Relaxed structures: Cs2AgFeCl6

One point defect at a time was put into Cs2AgFeCl6: Cl vacancy; Ag interstitial. The perfect cell has 40 atoms. Its lattice was held, and the atoms relaxed.

Cs2AgFeCl6 (Fm-3m), spin-polarized, not the ground state, relaxed in r2SCAN:
{"group": "Fm-3m", "cell": {"a": 10.283}, "sites": [["Ag", "4a", 0, 0, 0], ["Cl", "24e", 0, 0, 0.2656], ["Cs", "8c", 0.25, 0.25, 0.25], ["Fe", "4b", 0, 0, 0.5]]}

Cs2AgFeCl6 (Fm-3m), spin-polarized, not the ground state, relaxed in r2SCAN+rVV10:
{"group": "Fm-3m", "cell": {"a": 10.191}, "sites": [["Ag", "4a", 0, 0, 0], ["Cl", "24e", 0, 0, 0.2645], ["Cs", "8c", 0.25, 0.25, 0.25], ["Fe", "4b", 0, 0, 0.5]]}

A neutral Cl vacancy in Cs2AgFeCl6 (Fm-3m), 40-atom cell, spin-polarized, not the ground state, relaxed in PBEsol:
{"group": "P4mm", "cell": {"a": 10.094, "c": 10.094}, "sites": [["Ag", "1a", 0, 0, 0.999], ["Ag", "1b", 0.5, 0.5, 0.9961], ["Ag", "2c", 0, 0.5, 0.4974], ["Cl", "1a", 0, 0, 0.2618], ["Cl", "1a", 0, 0, 0.7353], ["Cl", "1b", 0.5, 0.5, 0.2569], ["Cl", "2c", 0, 0.5, 0.2368], ["Cl", "2c", 0, 0.5, 0.7603], ["Cl", "4e", 0, 0.2387, 0.4979], ["Cl", "4e", 0, 0.2648, 0.0018], ["Cl", "4f", 0.2426, 0.5, 0.9919], ["Cl", "4f", 0.2723, 0.5, 0.5203], ["Cs", "4d", 0.2432, 0.2432, 0.7516], ["Cs", "4d", 0.2498, 0.2498, 0.2509], ["Fe", "1a", 0, 0, 0.4968], ["Fe", "1b", 0.5, 0.5, 0.4775], ["Fe", "2c", 0, 0.5, 0.9969]]}

A neutral Cl vacancy in Cs2AgFeCl6 (Fm-3m), 40-atom cell, spin-polarized, not the ground state, relaxed in r2SCAN+rVV10:
{"group": "P4mm", "cell": {"a": 10.191, "c": 10.191}, "sites": [["Ag", "1a", 0, 0, 0.9985], ["Ag", "1b", 0.5, 0.5, 0.9932], ["Ag", "2c", 0, 0.5, 0.4973], ["Cl", "1a", 0, 0, 0.2636], ["Cl", "1a", 0, 0, 0.7333], ["Cl", "1b", 0.5, 0.5, 0.2566], ["Cl", "2c", 0, 0.5, 0.2371], ["Cl", "2c", 0, 0.5, 0.7597], ["Cl", "4e", 0, 0.2362, 0.4983], ["Cl", "4e", 0, 0.2641, 0.0018], ["Cl", "4f", 0.2406, 0.5, 0.9931], ["Cl", "4f", 0.2732, 0.5, 0.5199], ["Cs", "4d", 0.2424, 0.2424, 0.7536], ["Cs", "4d", 0.2487, 0.2487, 0.2489], ["Fe", "1a", 0, 0, 0.4969], ["Fe", "1b", 0.5, 0.5, 0.4771], ["Fe", "2c", 0, 0.5, 0.9965]]}

A neutral Ag interstitial in Cs2AgFeCl6 (Fm-3m), 40-atom cell, spin-polarized, not the ground state, relaxed in r2SCAN:
{"group": "R-3m", "cell": {"a": 14.543, "c": 17.811}, "sites": [["Ag", "6c", 0, 0, 0.0799], ["Ag", "9e", 0, 0.5, 0], ["Cl", "18h", 0.0786, 0.1571, 0.4227], ["Cl", "18h", 0.0965, 0.193, 0.9231], ["Cl", "36i", 0.0061, 0.2474, 0.7587], ["Cs", "6c", 0, 0, 0.2654], ["Cs", "18h", 0.0068, 0.5034, 0.2484], ["Fe", "3b", 0, 0, 0.5], ["Fe", "9d", 0, 0.5, 0.5]]}

A neutral Ag interstitial in Cs2AgFeCl6 (Fm-3m), 40-atom cell, spin-polarized, not the ground state, relaxed in PBEsol:
{"group": "R-3m", "cell": {"a": 14.275, "c": 17.483}, "sites": [["Ag", "6c", 0, 0, 0.0807], ["Ag", "9e", 0, 0.5, 0], ["Cl", "18h", 0.0796, 0.1592, 0.4222], ["Cl", "18h", 0.0966, 0.1933, 0.924], ["Cl", "36i", 0.0049, 0.2468, 0.7579], ["Cs", "6c", 0, 0, 0.2662], ["Cs", "18h", 0.0064, 0.5032, 0.248], ["Fe", "3b", 0, 0, 0.5], ["Fe", "9d", 0, 0.5, 0.5]]}

A neutral Ag interstitial in Cs2AgFeCl6 (Fm-3m), 40-atom cell, spin-polarized, not the ground state, relaxed in r2SCAN+rVV10:
{"group": "R-3m", "cell": {"a": 14.412, "c": 17.651}, "sites": [["Ag", "6c", 0, 0, 0.0804], ["Ag", "9e", 0, 0.5, 0], ["Cl", "18h", 0.0789, 0.1577, 0.4223], ["Cl", "18h", 0.0968, 0.1936, 0.9243], ["Cl", "36i", 0.0052, 0.2467, 0.7585], ["Cs", "6c", 0, 0, 0.2648], ["Cs", "18h", 0.007, 0.5035, 0.2483], ["Fe", "3b", 0, 0, 0.5], ["Fe", "9d", 0, 0.5, 0.5]]}
